Computed properties of Al3BP3N (Pmm2)

This crystal was built from Al3BP3As (Pmm2; itself made from AlP by substitution) by replacing As by N.

Method
r2SCAN: meta-GGA DFT, gave the structure
HSE06: hybrid DFT, relaxed for itself
PBEsol: plane-wave DFT, relaxed for itself

Computing times, on virtual CPUs of a shared AMD EPYC server
Method | k-points | One run
r2SCAN | 9×9×2 | 2.3 min on 1 CPU
PBEsol | 9×9×2 | 67 s on 1 CPU
r2SCAN+D3(BJ) | 9×9×2 | 68 s on 1 CPU
HSE06 | 9×9×2 | 1.7 min on 4 CPUs
HSE03+SOC | 9×9×2 | 3.3 min on 16 CPUs
One run is the wall time to compute the 16-atom cell from scratch, at fixed geometry with those k-points, plus any analysis of its bands, orbitals and charges, which differs between methods.

An atom moved by 1.0 Å as the cell relaxed, so its bonds may not be those that it was built with. A machine-learned potential finds that this structure, once disturbed, distorts and gains at least 105 meV per atom. The formation energy's elemental references include orthorhombic P.

Structure
The crystal is orthorhombic (Pmm2). Its primitive cell in extended XYZ format, in Å:
16
Lattice="3.5303 0 0 0 3.5007 0 0 0 20.1662" pbc="T T T"
B 0 0 0.622
B 1.765 1.75 12.67
Al 1.765 1.75 2.346
Al 0 0 4.147
Al 1.765 1.75 7.103
Al 0 0 10.068
Al 0 0 15.268
Al 1.765 1.75 18.23
P 1.765 0 5.635
P 0 1.75 8.592
P 1.765 0 11.584
P 0 1.75 13.762
P 1.765 0 16.754
P 0 1.75 19.739
N 1.765 0 1.502
N 0 1.75 3.224

Stability
At 0 K, PBEsol finds it unstable, with imaginary vibration at the zone centre (down to 563i cm⁻¹).

Properties
Property | r2SCAN | HSE06 | PBEsol
Band gap (eV) | 0.60 | 1.08 | 0.27
Formation energy (eV/atom) | −0.503 | −0.463 | −0.398
Volume per atom (Å³) | 15.58 | 15.47 | 15.46
Harmonic-mean electron mass (m_e) | 0.636 | 0.607 | n/a
Harmonic-mean hole mass (m_e) | 0.54 | n/a | n/a
Highest TO phonon at Γ (cm⁻¹) | n/a | n/a | 695

In r2SCAN the gap is indirect; the valence edge is mainly P p.